Mg2Cd2S2SeTe (Amm2)

This crystal was modelled from Cd4S2SeTe (Amm2; itself made from CdTe by substitution) by replacing 50% of the Cd by Hg in an ordered pattern, then replacing Hg by Mg.

Method
The geometry is from r2SCAN (VASP, 450 eV cutoff) under symmetry constraints. Single-point runs followed with mBJ (VASP). Values from PBEsol (Quantum ESPRESSO) follow a separate relaxation.

Computing times, on virtual CPUs of a shared Intel Xeon server
Method | k-points | One run
r2SCAN (VASP) | 6×4×4 | not given
r2SCAN (GPAW) | 6×4×4 | 6.9 min on 8 CPUs
PBEsol (Quantum ESPRESSO) | 6×4×4 | not given
mBJ (VASP) | 6×4×4 | not given
One run is the wall time to compute the 8-atom cell from scratch, at fixed geometry with those k-points, plus any analysis of its bands, orbitals and charges, which differs between methods.

Spin-orbit coupling is left out of the properties listed below, though the crystal holds Te. The formation energy's elemental references include the S8 molecule.

Structure
data_Mg2Cd2S2SeTe
_symmetry_space_group_name_H-M 'Amm2'
_symmetry_Int_Tables_number 38
_cell_length_a 4.282
_cell_length_b 8.518
_cell_length_c 11.946
_cell_angle_alpha 90
_cell_angle_beta 90
_cell_angle_gamma 90
loop_
_atom_site_label
_atom_site_fract_x
_atom_site_fract_y
_atom_site_fract_z
S1 0 0.2522 0.3817
Se1 0.5 0 0.1192
Mg1 0 0 0.9954
Cd1 0.5 0.2413 0.2608
Mg2 0 0 0.48
Te1 0.5 0 0.6205

Cd has 2 S at 2.58, 1 Se at 2.66 and 1 Te at 2.77 Å.

Properties
Property | r2SCAN | mBJ | PBEsol
Band gap (eV) | 1.64 | 2.37 | 1.04
Formation energy (eV/atom) | −1.057 | n/a | −0.849
Volume per atom (Å³) | 27.23 | n/a | 26.83
Harmonic-mean electron mass (m_e) | 0.197 | 0.265 | 0.156
Harmonic-mean hole mass (m_e) | 0.47 | 0.61 | 0.39

In r2SCAN the gap is direct; the valence edge is mainly Te p; the conduction edge is mainly Cd s and S s.

Stability
At 0 K, the machine-learned potential PET-OMat-S finds no imaginary vibration in a supercell of 16 atoms.